Relaxed structures: Lu2AlNbO7

One point defect at a time was put into Lu2AlNbO7: O vacancy (site 3 of 5); Lu vacancy. The perfect cell has 33 atoms. Its lattice was held, and the atoms relaxed.

Lu2AlNbO7 (Cm), relaxed in HSE06:
{"group": "Cm", "cell": {"a": 6.644, "b": 9.215, "c": 5.199, "beta": 100.94}, "sites": [["Al", "2a", 0.2386, 0, 0.4025], ["Lu", "4b", 0.4947, 0.1912, 0.0077], ["Nb", "2a", 0.2491, 0.5, 0.5982], ["O", "2a", 0.0068, 0, 0.5274], ["O", "2a", 0.1003, 0.5, 0.2532], ["O", "2a", 0.433, 0, 0.6986], ["O", "4b", 0.2299, 0.1597, 0.209], ["O", "4b", 0.2614, 0.3304, 0.7933]]}

Lu2AlNbO7 (Cm), relaxed in PBEsol:
{"group": "Cm", "cell": {"a": 6.617, "b": 9.144, "c": 5.196, "beta": 100.84}, "sites": [["Al", "2a", 0.2422, 0, 0.4025], ["Lu", "4b", 0.4955, 0.1915, 0.0075], ["Nb", "2a", 0.2479, 0.5, 0.5974], ["O", "2a", 0.007, 0, 0.5242], ["O", "2a", 0.0942, 0.5, 0.2526], ["O", "2a", 0.4335, 0, 0.7034], ["O", "4b", 0.231, 0.1621, 0.2095], ["O", "4b", 0.2612, 0.3281, 0.793]]}

Lu2AlNbO7 (Cm), relaxed in r2SCAN+D3(BJ):
{"group": "Cm", "cell": {"a": 6.646, "b": 9.107, "c": 5.178, "beta": 100.77}, "sites": [["Al", "2a", 0.2396, 0, 0.4063], ["Lu", "4b", 0.4948, 0.1927, 0.0072], ["Nb", "2a", 0.2478, 0.5, 0.5957], ["O", "2a", 0.009, 0, 0.5315], ["O", "2a", 0.101, 0.5, 0.2483], ["O", "2a", 0.4332, 0, 0.7011], ["O", "4b", 0.2315, 0.1611, 0.212], ["O", "4b", 0.2583, 0.3265, 0.7894]]}

A neutral O vacancy (site 3 of 5) in Lu2AlNbO7 (Cm), 33-atom cell, relaxed in HSE06:
32
Lattice="5.6264 0 5.1396 4.34 -4.6075 -5.0785 4.34 4.6075 -5.0785" pbc="T T T"
Al 9.677 0 -8.073
Nb 6.749 0 -7.204
O 10.769 0 -6.576
O 6.44 -1.487 -6.193
O 6.44 1.487 -6.193
Lu 7.609 -2.848 -4.97
Lu 7.609 2.848 -4.97
O 5.609 -3.14 -4.025
O 8.996 -1.456 -3.95
O 8.996 1.456 -3.95
O 5.609 3.14 -4.025
O 4.698 0 -3.774
O 11.599 0 -3.734
Al 8.795 0 -2.941
O 7.097 0 -2.424
Nb 5.333 0 -2.003
O 3.162 0 -1.498
O 9.677 0 -1.397
O 8.56 -3.034 -1.022
O 5.256 -1.555 -0.987
O 5.256 1.555 -0.987
O 8.56 3.034 -1.022
Lu 9.899 -1.711 0.043
Lu 9.899 1.711 0.043
Lu 6.59 -2.851 0.091
Lu 6.59 2.851 0.091
O 7.96 -1.476 1.116
O 7.96 1.476 1.116
O 3.761 0 1.318
Al 7.82 0 2.104
O 6.15 0 2.748
Nb 4.362 0 3.085

A neutral O vacancy (site 3 of 5) in Lu2AlNbO7 (Cm), 33-atom cell, relaxed in PBEsol:
32
Lattice="5.6054 0 5.1407 4.3194 -4.5722 -5.0748 4.3194 4.5722 -5.0748" pbc="T T T"
Al 9.61 0 -8.053
Nb 6.697 0 -7.201
O 10.727 0 -6.554
O 6.397 -1.494 -6.187
O 6.397 1.494 -6.187
Lu 7.579 -2.824 -4.964
Lu 7.579 2.824 -4.964
O 5.591 -3.1 -4.019
O 5.591 3.1 -4.019
O 8.965 -1.462 -3.946
O 8.965 1.462 -3.946
O 4.641 0 -3.772
O 11.517 0 -3.733
Al 8.782 0 -2.934
O 7.078 0 -2.424
Nb 5.305 0 -2.003
O 3.146 0 -1.471
O 9.667 0 -1.382
O 8.521 -2.985 -1.024
O 5.23 -1.564 -0.986
O 5.23 1.564 -0.986
O 8.521 2.985 -1.024
Lu 6.568 -2.828 0.086
Lu 9.864 -1.708 0.052
Lu 9.864 1.708 0.052
Lu 6.568 2.828 0.086
O 7.935 -1.486 1.12
O 7.935 1.486 1.12
O 3.734 0 1.305
Al 7.81 0 2.108
O 6.133 0 2.745
Nb 4.335 0 3.08

A neutral O vacancy (site 3 of 5) in Lu2AlNbO7 (Cm), 33-atom cell, relaxed in r2SCAN:
32
Lattice="5.6328 0 5.1357 4.3413 -4.5752 -5.0706 4.3413 4.5752 -5.0706" pbc="T T T"
Al 9.67 0 -8.045
Nb 6.747 0 -7.202
O 10.77 0 -6.557
O 6.425 -1.494 -6.185
O 6.425 1.494 -6.185
Lu 7.613 -2.822 -4.962
Lu 7.613 2.822 -4.962
O 5.618 -3.111 -4.01
O 5.618 3.111 -4.01
O 9.007 -1.455 -3.935
O 9.007 1.455 -3.935
O 4.704 0 -3.783
O 11.595 0 -3.742
Al 8.811 0 -2.926
O 7.118 0 -2.408
Nb 5.339 0 -2.007
O 3.16 0 -1.484
O 9.699 0 -1.388
O 8.555 -2.989 -1.026
O 5.249 -1.566 -0.992
O 5.249 1.566 -0.992
O 8.555 2.989 -1.026
Lu 9.912 -1.708 0.045
Lu 9.912 1.708 0.045
Lu 6.597 -2.825 0.091
Lu 6.597 2.825 0.091
O 7.974 -1.475 1.126
O 7.974 1.475 1.126
O 3.769 0 1.3
Al 7.83 0 2.116
O 6.165 0 2.759
Nb 4.363 0 3.076

A neutral O vacancy (site 3 of 5) in Lu2AlNbO7 (Cm), 33-atom cell, relaxed in r2SCAN+D3(BJ):
32
Lattice="5.6378 0 5.132 4.3313 -4.5533 -5.0519 4.3313 4.5533 -5.0519" pbc="T T T"
Al 9.649 0 -8.002
Nb 6.733 0 -7.181
O 10.754 0 -6.522
O 6.408 -1.493 -6.166
O 6.408 1.493 -6.166
Lu 7.601 -2.803 -4.937
Lu 7.601 2.803 -4.937
O 5.609 -3.094 -3.985
O 5.609 3.094 -3.985
O 8.998 -1.453 -3.907
O 8.998 1.453 -3.907
O 4.703 0 -3.774
O 11.588 0 -3.724
Al 8.804 0 -2.899
O 7.114 0 -2.383
Nb 5.331 0 -1.999
O 3.156 0 -1.472
O 9.699 0 -1.37
O 8.543 -2.964 -1.02
O 5.239 -1.568 -0.99
O 5.239 1.568 -0.99
O 8.543 2.964 -1.02
Lu 6.593 -2.805 0.101
Lu 9.909 -1.706 0.058
Lu 9.909 1.706 0.058
Lu 6.593 2.805 0.101
O 7.975 -1.472 1.143
O 7.975 1.472 1.143
O 3.777 0 1.297
Al 7.829 0 2.131
O 6.167 0 2.772
Nb 4.362 0 3.072

A neutral Lu vacancy in Lu2AlNbO7 (Cm), 33-atom cell, spin-polarized, relaxed in HSE06:
32
Lattice="5.6264 0 5.1396 4.34 -4.6075 -5.0785 4.34 4.6075 -5.0785" pbc="T T T"
Al 10.015 -0.126 -8.066
O 8.276 -0.097 -7.54
Nb 6.512 -0.103 -7.07
O 10.806 -0.007 -6.453
O 6.247 -1.608 -6.13
O 6.42 1.465 -6.044
Lu 4.345 1.782 -5.044
Lu 7.631 2.852 -4.95
O 5.682 3.022 -3.963
O 9.01 1.59 -3.879
O 5.295 -3.16 -3.811
O 4.746 0.003 -3.772
O 9.373 -1.331 -3.716
O 11.333 -0.053 -3.683
Al 8.914 0.175 -2.865
O 7.247 -0.073 -2.408
Nb 5.472 0.008 -2.039
O 3.07 -0.255 -1.721
O 9.839 0.113 -1.374
O 5.334 1.53 -1.101
O 8.557 -2.993 -1.048
O 5.259 -1.503 -0.953
O 8.66 3.126 -1.036
Lu 9.913 -1.668 -0.005
Lu 6.65 2.813 -0.022
Lu 6.584 -2.876 0.094
O 7.941 -1.472 1.049
O 7.996 1.481 1.011
O 3.302 0.02 1.436
Al 7.687 0.024 1.896
O 6.025 0.095 2.436
Nb 4.29 0.072 3.007

A neutral Lu vacancy in Lu2AlNbO7 (Cm), 33-atom cell, spin-polarized, relaxed in PBEsol:
32
Lattice="5.6054 0 5.1407 4.3194 -4.5722 -5.0748 4.3194 4.5722 -5.0748" pbc="T T T"
Al 9.997 -0.066 -8.08
O 8.233 -0.108 -7.539
Nb 6.436 -0.118 -7.05
O 10.753 -0.013 -6.434
O 6.221 -1.635 -6.101
O 6.387 1.453 -6.03
Lu 4.325 1.759 -5.064
Lu 7.598 2.909 -5.032
O 5.629 3.064 -4.039
O 8.941 1.574 -3.91
O 4.725 0.018 -3.837
O 5.179 -3.075 -3.713
O 9.383 -1.307 -3.722
O 11.327 -0.076 -3.711
Al 8.803 0.152 -2.881
O 7.138 -0.075 -2.406
Nb 5.32 0.027 -2.027
O 3.188 -0.293 -1.708
O 9.817 0.101 -1.409
O 5.273 1.617 -1.165
O 8.526 -2.969 -1.042
O 8.604 3.051 -1.045
O 5.308 -1.439 -0.829
Lu 9.884 -1.708 0.049
Lu 6.614 2.761 -0.018
Lu 6.552 -2.869 0.094
O 7.977 1.451 1.032
O 7.915 -1.498 1.057
O 3.279 0.034 1.433
Al 7.762 -0.007 2.004
O 6.049 0.056 2.483
Nb 4.297 0.052 3.009

A neutral Lu vacancy in Lu2AlNbO7 (Cm), 33-atom cell, spin-polarized, relaxed in r2SCAN:
32
Lattice="5.6328 0 5.1357 4.3413 -4.5752 -5.0706 4.3413 4.5752 -5.0706" pbc="T T T"
Al 10.028 -0.113 -8.063
O 8.286 -0.105 -7.538
Nb 6.508 -0.125 -7.058
O 10.804 -0.003 -6.439
O 6.252 -1.645 -6.111
O 6.423 1.453 -6.037
Lu 4.349 1.776 -5.053
Lu 7.637 2.844 -4.964
O 5.691 2.995 -3.963
O 9.013 1.583 -3.869
O 5.27 -3.128 -3.794
O 4.76 0.008 -3.799
O 9.39 -1.323 -3.721
O 11.363 -0.067 -3.698
Al 8.897 0.161 -2.857
O 7.235 -0.05 -2.375
Nb 5.433 0.015 -2.034
O 3.109 -0.273 -1.717
O 9.857 0.098 -1.381
O 5.284 1.55 -1.093
O 8.543 -2.934 -1.049
O 8.658 3.094 -1.045
O 5.28 -1.506 -0.93
Lu 9.931 -1.675 0.013
Lu 6.646 2.78 -0.024
Lu 6.587 -2.859 0.106
O 8.017 1.476 1.02
O 7.964 -1.479 1.098
O 3.297 0.042 1.414
Al 7.723 0.035 1.945
O 6.045 0.11 2.442
Nb 4.294 0.087 2.993

A neutral Lu vacancy in Lu2AlNbO7 (Cm), 33-atom cell, spin-polarized, relaxed in r2SCAN+D3(BJ):
32
Lattice="5.6378 0 5.132 4.3313 -4.5533 -5.0519 4.3313 4.5533 -5.0519" pbc="T T T"
Al 10.015 -0.113 -8.027
O 8.275 -0.114 -7.506
Nb 6.496 -0.135 -7.037
O 10.789 -0.001 -6.407
O 6.241 -1.655 -6.09
O 6.41 1.447 -6.023
Lu 4.341 1.774 -5.04
Lu 7.627 2.826 -4.943
O 5.689 2.971 -3.937
O 5.266 -3.108 -3.772
O 4.751 0.011 -3.787
O 9.004 1.576 -3.843
O 9.373 -1.331 -3.691
O 11.356 -0.072 -3.675
Al 8.886 0.156 -2.832
O 7.225 -0.035 -2.348
Nb 5.42 0.022 -2.021
O 3.105 -0.267 -1.699
O 9.852 0.093 -1.363
O 5.258 1.554 -1.076
O 8.532 -2.909 -1.042
O 8.65 3.077 -1.04
O 5.275 -1.5 -0.923
Lu 9.927 -1.672 0.028
Lu 6.641 2.762 -0.017
Lu 6.585 -2.842 0.118
O 8.019 1.475 1.034
O 7.966 -1.478 1.119
O 3.296 0.052 1.405
Al 7.728 0.038 1.962
O 6.047 0.114 2.442
Nb 4.295 0.093 2.982
